Relaxed structures: Ga2AlSb3

In Ga2AlSb3, every Ga atom was replaced by B or In. Each began in the structure of Ga2AlSb3, and the atoms and the lattice relaxed within its symmetry.

Ga2AlSb3 (P3m1), relaxed in PBE (our DFT code):
{"group": "P3m1", "cell": {"a": 4.4, "c": 21.515}, "sites": [["Al", "1a", 0, 0, 0.8336], ["Al", "1c", "2/3", "1/3", 0.6665], ["Ga", "1a", 0, 0, 0.3333], ["Ga", "1b", "1/3", "2/3", 0.0003], ["Ga", "1b", "1/3", "2/3", 0.4997], ["Ga", "1c", "2/3", "1/3", 0.1668], ["Sb", "1a", 0, 0, 0.2084], ["Sb", "1a", 0, 0, 0.7082], ["Sb", "1b", "1/3", "2/3", 0.3748], ["Sb", "1b", "1/3", "2/3", 0.8751], ["Sb", "1c", "2/3", "1/3", 0.0419], ["Sb", "1c", "2/3", "1/3", 0.5413]]}

Ga2AlSb3 (P3m1), relaxed in BLYP (VASP):
{"group": "P3m1", "cell": {"a": 4.494, "c": 21.986}, "sites": [["Al", "1a", 0, 0, 0.8332], ["Al", "1c", "2/3", "1/3", 0.6669], ["Ga", "1a", 0, 0, 0.3336], ["Ga", "1b", "1/3", "2/3", 0.5004], ["Ga", "1b", "1/3", "2/3", 0.9995], ["Ga", "1c", "2/3", "1/3", 0.1665], ["Sb", "1a", 0, 0, 0.2085], ["Sb", "1a", 0, 0, 0.7082], ["Sb", "1b", "1/3", "2/3", 0.3754], ["Sb", "1b", "1/3", "2/3", 0.8741], ["Sb", "1c", "2/3", "1/3", 0.0414], ["Sb", "1c", "2/3", "1/3", 0.5423]]}

B2AlSb3 (P3m1), relaxed in PBE (our DFT code):
{"group": "P3m1", "cell": {"a": 3.92, "c": 19.746}, "sites": [["Al", "1a", 0, 0, 0.8448], ["Al", "1c", "2/3", "1/3", 0.6505], ["B", "1a", 0, 0, 0.3253], ["B", "1b", "1/3", "2/3", 0.0212], ["B", "1b", "1/3", "2/3", 0.4772], ["B", "1c", "2/3", "1/3", 0.1732], ["Sb", "1a", 0, 0, 0.2094], ["Sb", "1a", 0, 0, 0.7109], ["Sb", "1b", "1/3", "2/3", 0.3613], ["Sb", "1b", "1/3", "2/3", 0.9049], ["Sb", "1c", "2/3", "1/3", 0.0572], ["Sb", "1c", "2/3", "1/3", 0.514]]}

B2AlSb3 (P3m1), relaxed in BLYP (VASP):
{"group": "P3m1", "cell": {"a": 4.016, "c": 19.992}, "sites": [["Al", "1a", 0, 0, 0.8453], ["Al", "1c", "2/3", "1/3", 0.6528], ["B", "1a", 0, 0, 0.3256], ["B", "1b", "1/3", "2/3", 0.0194], ["B", "1b", "1/3", "2/3", 0.4785], ["B", "1c", "2/3", "1/3", 0.1724], ["Sb", "1a", 0, 0, 0.2092], ["Sb", "1a", 0, 0, 0.7103], ["Sb", "1b", "1/3", "2/3", 0.3622], ["Sb", "1b", "1/3", "2/3", 0.9024], ["Sb", "1c", "2/3", "1/3", 0.056], ["Sb", "1c", "2/3", "1/3", 0.516]]}

In2AlSb3 (P3m1), relaxed in PBE (our DFT code):
{"group": "P3m1", "cell": {"a": 4.594, "c": 22.541}, "sites": [["Al", "1a", 0, 0, 0.8281], ["Al", "1c", "2/3", "1/3", 0.672], ["In", "1a", 0, 0, 0.3358], ["In", "1b", "1/3", "2/3", 0.5077], ["In", "1b", "1/3", "2/3", 0.9916], ["In", "1c", "2/3", "1/3", 0.1637], ["Sb", "1a", 0, 0, 0.2088], ["Sb", "1a", 0, 0, 0.7081], ["Sb", "1b", "1/3", "2/3", 0.3808], ["Sb", "1b", "1/3", "2/3", 0.8641], ["Sb", "1c", "2/3", "1/3", 0.0368], ["Sb", "1c", "2/3", "1/3", 0.5526]]}

In2AlSb3 (P3m1), relaxed in BLYP (VASP):
{"group": "P3m1", "cell": {"a": 4.691, "c": 23.024}, "sites": [["Al", "1a", 0, 0, 0.8278], ["Al", "1c", "2/3", "1/3", 0.6716], ["In", "1a", 0, 0, 0.336], ["In", "1b", "1/3", "2/3", 0.5079], ["In", "1b", "1/3", "2/3", 0.9917], ["In", "1c", "2/3", "1/3", 0.1637], ["Sb", "1a", 0, 0, 0.2088], ["Sb", "1a", 0, 0, 0.7082], ["Sb", "1b", "1/3", "2/3", 0.3808], ["Sb", "1b", "1/3", "2/3", 0.8641], ["Sb", "1c", "2/3", "1/3", 0.0367], ["Sb", "1c", "2/3", "1/3", 0.5527]]}

In2AlSb3 (P3m1), relaxed in r2SCAN (our DFT code):
{"group": "P3m1", "cell": {"a": 4.545, "c": 22.28}, "sites": [["Al", "1a", 0, 0, 0.8286], ["Al", "1c", "2/3", "1/3", 0.6716], ["In", "1a", 0, 0, 0.3356], ["In", "1b", "1/3", "2/3", 0.5071], ["In", "1b", "1/3", "2/3", 0.9922], ["In", "1c", "2/3", "1/3", 0.164], ["Sb", "1a", 0, 0, 0.2087], ["Sb", "1a", 0, 0, 0.7081], ["Sb", "1b", "1/3", "2/3", 0.3803], ["Sb", "1b", "1/3", "2/3", 0.8647], ["Sb", "1c", "2/3", "1/3", 0.0371], ["Sb", "1c", "2/3", "1/3", 0.5519]]}

In2AlSb3 (P3m1), held on the lattice of Ga2AlSb3, relaxed in PBE (our DFT code):
{"group": "P3m1", "cell": {"a": 4.4, "c": 21.516}, "sites": [["Al", "1a", 0, 0, 0.8289], ["Al", "1c", "2/3", "1/3", 0.6735], ["In", "1a", 0, 0, 0.3356], ["In", "1b", "1/3", "2/3", 0.5079], ["In", "1b", "1/3", "2/3", 0.9906], ["In", "1c", "2/3", "1/3", 0.1632], ["Sb", "1a", 0, 0, 0.2086], ["Sb", "1a", 0, 0, 0.7079], ["Sb", "1b", "1/3", "2/3", 0.381], ["Sb", "1b", "1/3", "2/3", 0.8629], ["Sb", "1c", "2/3", "1/3", 0.0362], ["Sb", "1c", "2/3", "1/3", 0.5535]]}

In2AlSb3 (P3m1), held on the lattice of Ga2AlSb3, relaxed in BLYP (VASP):
{"group": "P3m1", "cell": {"a": 4.494, "c": 21.986}, "sites": [["Al", "1a", 0, 0, 0.8286], ["Al", "1c", "2/3", "1/3", 0.6728], ["In", "1a", 0, 0, 0.3358], ["In", "1b", "1/3", "2/3", 0.5078], ["In", "1b", "1/3", "2/3", 0.991], ["In", "1c", "2/3", "1/3", 0.1634], ["Sb", "1a", 0, 0, 0.2087], ["Sb", "1a", 0, 0, 0.7081], ["Sb", "1b", "1/3", "2/3", 0.3809], ["Sb", "1b", "1/3", "2/3", 0.8633], ["Sb", "1c", "2/3", "1/3", 0.0364], ["Sb", "1c", "2/3", "1/3", 0.5532]]}
